Relaxed structures: CdHgSeTe

Biaxial strain was applied to CdHgSeTe in the (010) plane. Positive strain is tensile. Indices refer to the conventional cell of the ordered crystal (Pmm2). On the tetragonal axes of the simpler crystal in which Se and Te aren't told apart, (010) is of the type {100}. The atoms and the rest of the lattice relaxed, so that the only stress is the imposed one.

CdHgSeTe (Pmm2), relaxed in LAK (VASP):
{"group": "Pmm2", "cell": {"a": 4.601, "b": 4.607, "c": 6.471}, "sites": [["Cd", "1d", 0.5, 0.5, 0.5185], ["Hg", "1a", 0, 0, 0.9874], ["Se", "1b", 0, 0.5, 0.7443], ["Te", "1c", 0.5, 0, 0.2498]]}

CdHgSeTe (Pmm2), relaxed in vdW-DF2 (SIESTA):
{"group": "Pmm2", "cell": {"a": 4.701, "b": 4.717, "c": 6.573}, "sites": [["Cd", "1d", 0.5, 0.5, 0.5181], ["Hg", "1a", 0, 0, 0.983], ["Se", "1b", 0, 0.5, 0.7469], ["Te", "1c", 0.5, 0, 0.2521]]}

CdHgSeTe (Pmm2), +1% biaxial strain in the (010) plane, relaxed in r2SCAN (VASP):
{"group": "Pmm2", "cell": {"a": 4.476, "b": 4.56, "c": 6.393}, "sites": [["Cd", "1d", 0.5, 0.5, 0.5158], ["Hg", "1a", 0, 0, 0.9834], ["Se", "1b", 0, 0.5, 0.7481], ["Te", "1c", 0.5, 0, 0.2526]]}

CdHgSeTe (Pmm2), +1% biaxial strain in the (010) plane, relaxed in PBEsol (VASP):
{"group": "Pmm2", "cell": {"a": 4.433, "b": 4.518, "c": 6.35}, "sites": [["Cd", "1d", 0.5, 0.5, 0.5153], ["Hg", "1a", 0, 0, 0.9829], ["Se", "1b", 0, 0.5, 0.7489], ["Te", "1c", 0.5, 0, 0.2529]]}

CdHgSeTe (Pmm2), +1% biaxial strain in the (010) plane, relaxed in LAK (VASP):
{"group": "Pmm2", "cell": {"a": 4.565, "b": 4.653, "c": 6.535}, "sites": [["Cd", "1d", 0.5, 0.5, 0.517], ["Hg", "1a", 0, 0, 0.9861], ["Se", "1b", 0, 0.5, 0.7456], ["Te", "1c", 0.5, 0, 0.2513]]}

CdHgSeTe (Pmm2), +1% biaxial strain in the (010) plane, relaxed in vdW-DF2 (SIESTA):
{"group": "Pmm2", "cell": {"a": 4.658, "b": 4.765, "c": 6.636}, "sites": [["Cd", "1d", 0.5, 0.5, 0.5162], ["Hg", "1a", 0, 0, 0.9813], ["Se", "1b", 0, 0.5, 0.7485], ["Te", "1c", 0.5, 0, 0.254]]}

CdHgSeTe (Pmm2), +2% biaxial strain in the (010) plane, relaxed in r2SCAN (VASP):
{"group": "Pmm2", "cell": {"a": 4.437, "b": 4.605, "c": 6.457}, "sites": [["Cd", "1d", 0.5, 0.5, 0.514], ["Hg", "1a", 0, 0, 0.9816], ["Se", "1b", 0, 0.5, 0.7499], ["Te", "1c", 0.5, 0, 0.2545]]}

CdHgSeTe (Pmm2), +2% biaxial strain in the (010) plane, relaxed in PBEsol (VASP):
{"group": "Pmm2", "cell": {"a": 4.393, "b": 4.562, "c": 6.412}, "sites": [["Cd", "1d", 0.5, 0.5, 0.5135], ["Hg", "1a", 0, 0, 0.9812], ["Se", "1b", 0, 0.5, 0.7506], ["Te", "1c", 0.5, 0, 0.2547]]}

CdHgSeTe (Pmm2), +2% biaxial strain in the (010) plane, relaxed in LAK (VASP):
{"group": "Pmm2", "cell": {"a": 4.527, "b": 4.699, "c": 6.599}, "sites": [["Cd", "1d", 0.5, 0.5, 0.515], ["Hg", "1a", 0, 0, 0.9845], ["Se", "1b", 0, 0.5, 0.7472], ["Te", "1c", 0.5, 0, 0.2533]]}

CdHgSeTe (Pmm2), +2% biaxial strain in the (010) plane, relaxed in vdW-DF2 (SIESTA):
{"group": "Pmm2", "cell": {"a": 4.615, "b": 4.812, "c": 6.702}, "sites": [["Cd", "1d", 0.5, 0.5, 0.5146], ["Hg", "1a", 0, 0, 0.9798], ["Se", "1b", 0, 0.5, 0.7502], ["Te", "1c", 0.5, 0, 0.2554]]}

CdHgSeTe (Pmm2), +3% biaxial strain in the (010) plane, relaxed in r2SCAN (VASP):
{"group": "Pmm2", "cell": {"a": 4.4, "b": 4.65, "c": 6.52}, "sites": [["Cd", "1d", 0.5, 0.5, 0.5124], ["Hg", "1a", 0, 0, 0.9802], ["Se", "1b", 0, 0.5, 0.7514], ["Te", "1c", 0.5, 0, 0.256]]}

CdHgSeTe (Pmm2), +3% biaxial strain in the (010) plane, relaxed in PBEsol (VASP):
{"group": "Pmm2", "cell": {"a": 4.356, "b": 4.607, "c": 6.475}, "sites": [["Cd", "1d", 0.5, 0.5, 0.5118], ["Hg", "1a", 0, 0, 0.9797], ["Se", "1b", 0, 0.5, 0.7521], ["Te", "1c", 0.5, 0, 0.2563]]}

CdHgSeTe (Pmm2), +3% biaxial strain in the (010) plane, relaxed in LAK (VASP):
{"group": "Pmm2", "cell": {"a": 4.491, "b": 4.745, "c": 6.664}, "sites": [["Cd", "1d", 0.5, 0.5, 0.5127], ["Hg", "1a", 0, 0, 0.9833], ["Se", "1b", 0, 0.5, 0.7488], ["Te", "1c", 0.5, 0, 0.2552]]}

CdHgSeTe (Pmm2), +3% biaxial strain in the (010) plane, relaxed in vdW-DF2 (SIESTA):
{"group": "Pmm2", "cell": {"a": 4.58, "b": 4.859, "c": 6.767}, "sites": [["Cd", "1d", 0.5, 0.5, 0.5135], ["Hg", "1a", 0, 0, 0.9784], ["Se", "1b", 0, 0.5, 0.7517], ["Te", "1c", 0.5, 0, 0.2565]]}

CdHgSeTe (Pmm2), +3% biaxial strain in the (010) plane, other dimensions held, relaxed in r2SCAN (VASP):
{"group": "Pmm2", "cell": {"a": 4.518, "b": 4.65, "c": 6.52}, "sites": [["Cd", "1d", 0.5, 0.5, 0.515], ["Hg", "1a", 0, 0, 0.9835], ["Se", "1b", 0, 0.5, 0.7484], ["Te", "1c", 0.5, 0, 0.2531]]}

CdHgSeTe (Pmm2), +3% biaxial strain in the (010) plane, other dimensions held, relaxed in PBEsol (VASP):
{"group": "Pmm2", "cell": {"a": 4.475, "b": 4.607, "c": 6.475}, "sites": [["Cd", "1d", 0.5, 0.5, 0.5144], ["Hg", "1a", 0, 0, 0.9831], ["Se", "1b", 0, 0.5, 0.7493], ["Te", "1c", 0.5, 0, 0.2533]]}

CdHgSeTe (Pmm2), +3% biaxial strain in the (010) plane, other dimensions held, relaxed in LAK (VASP):
{"group": "Pmm2", "cell": {"a": 4.602, "b": 4.745, "c": 6.664}, "sites": [["Cd", "1d", 0.5, 0.5, 0.5156], ["Hg", "1a", 0, 0, 0.9863], ["Se", "1b", 0, 0.5, 0.7457], ["Te", "1c", 0.5, 0, 0.2524]]}

CdHgSeTe (Pmm2), +3% biaxial strain in the (010) plane, other dimensions held, relaxed in vdW-DF2 (SIESTA):
{"group": "Pmm2", "cell": {"a": 4.701, "b": 4.859, "c": 6.767}, "sites": [["Cd", "1d", 0.5, 0.5, 0.5158], ["Hg", "1a", 0, 0, 0.9807], ["Se", "1b", 0, 0.5, 0.7494], ["Te", "1c", 0.5, 0, 0.2541]]}
